Computed properties of WMoTe4 (Cm)

The starting structure is that of WS2 (R3m), with half of the W replaced by Mo and S replaced by Te in one ordered arrangement.

How was it computed?
Quantum ESPRESSO relaxed the cell in rev-vdW-DF2, with GBRV 1.5 ultrasoft PBE pseudopotentials, cutoffs of 50 Ry for the orbitals and 400 Ry for the density, and Gaussian smearing of 0.02 eV. That geometry also served for SCAN (VASP) and LDA (VASP).

Computing times, on virtual CPUs of a shared server
Method | k-points | One run
rev-vdW-DF2 (Quantum ESPRESSO) | 7×4×7 | 2.3 min on 8 CPUs
LDA (VASP) | 7×4×7 | not given
SCAN (VASP) | 7×4×7 | not given
One run is the wall time to compute the 6-atom cell from scratch, at fixed geometry with those k-points, plus any analysis of its bands, orbitals and charges, which differs between methods.

Spin-orbit coupling is left out of the properties listed below, though the crystal holds Te and W.

Where are the atoms?
The crystal is monoclinic (Cm). Its primitive cell in fractional coordinates:
a, b, c = 3.557, 6.161, 7.352 Å; α, β, γ = 98.04°, 104°, 90°
Mo 0.999 0.9989 0.998
Te 0.8705 0.2897 0.741
Te 0.1275 0.3753 0.255
Te 0.3702 0.7904 0.7403
Te 0.6276 0.8764 0.2553
W 0.4991 0.5006 0.9982

What does the calculation predict?
Band gap (eV): SCAN gives 0.98, LDA gives 0.78
Formation energy (eV/atom): rev-vdW-DF2 gives −0.118
Volume per atom (Å³): rev-vdW-DF2 gives 25.78
Harmonic-mean hole mass (m_e): LDA gives 1.49